Li2MgGa (P63/mmc)

This crystal was built from Na2MgPb (P63/mmc) by replacing Na by Li, then replacing Pb by Ga.

How was it computed?
We optimised the atoms and lattice with plane-wave PBEsol in VASP, keeping the symmetry. For comparison we relaxed it with the machine-learned potential PET-MAD-S 1.6 and PBE (GPAW).

Computing times, on virtual CPUs of a shared server
Method | k-points | One run
PBEsol (VASP) | 8×8×4 | not given
PBE (GPAW) | 8×8×4 | 53 s on 2 CPUs
r2SCAN (VASP) | 8×8×4 | not given
PET-MAD-S 1.6 | n/a | under 1 s on 1 CPU
One run is the wall time to compute the 8-atom cell from scratch, at fixed geometry with those k-points, plus any analysis of its bands, orbitals and charges, which differs between methods.

A machine-learned potential finds that this structure, once disturbed, distorts and gains at least 28 meV per atom. The density of states is a broadened average over interpolated bands, and can be 20% or more from the value at the Fermi level itself.

Where are the atoms?
The crystal is hexagonal (P63/mmc). Its primitive cell in POSCAR format:
Li2MgGa
1.0
2.3143 0 4.0085
-4.6286 0 0
0 -8.0695 0
Li Mg Ga
4 2 2
Direct
0.6667 0.3333 0.4195
0.3333 0.6667 0.5805
0.3333 0.6667 0.9195
0.6667 0.3333 0.0805
0 0 0.75
0 0 0.25
0.6667 0.3333 0.75
0.3333 0.6667 0.25

What does the calculation predict?
Property | PBEsol | PET-MAD-S 1.6 | PBE
Formation energy (eV/atom) | −0.157 | −0.188 | −0.154
Volume per atom (Å³) | 18.71 | 18.89 | 19.47
Bulk modulus (GPa) | 31 | 32 | n/a
Density of states at E_F (states/eV per atom) | 0.45 | n/a | 0.46
Shear modulus (GPa) | 13 | 14 | n/a
Highest phonon at Γ (cm⁻¹) | 386 | 374 | n/a

It has no band gap in PBEsol, and the states at the Fermi level are mainly Ga p.

What is known of its stability?
At 0 K, PBEsol finds no imaginary vibration at the zone centre, though PET-MAD-S 1.6 finds it unstable, with imaginary vibration in a supercell of 64 atoms (down to 59i cm⁻¹).